Relaxed structures: RuCoNi

In RuCoNi, every Co atom was replaced by Cu, Rh or Ir. Each began in the structure of RuCoNi, and the atoms and the lattice relaxed within its symmetry.

RuCoNi (P3m1), spin-polarized, relaxed in PBE (VASP):
{"group": "P3m1", "cell": {"a": 2.593, "c": 6.215}, "sites": [["Co", "1a", 0, 0, 0.9969], ["Ni", "1c", "2/3", "1/3", 0.6732], ["Ru", "1b", "1/3", "2/3", 0.3299]]}

RuCuNi (P3m1), relaxed in PBE (VASP):
{"group": "P3m1", "cell": {"a": 2.614, "c": 6.307}, "sites": [["Cu", "1a", 0, 0, 0.9911], ["Ni", "1c", "2/3", "1/3", 0.6658], ["Ru", "1b", "1/3", "2/3", 0.343]]}

RuRhNi (P3m1), held on the lattice of RuCoNi, relaxed in PBE (VASP):
{"group": "P3m1", "cell": {"a": 2.593, "c": 6.215}, "sites": [["Ni", "1c", "2/3", "1/3", 0.6636], ["Rh", "1a", 0, 0, 0.9956], ["Ru", "1b", "1/3", "2/3", 0.3408]]}
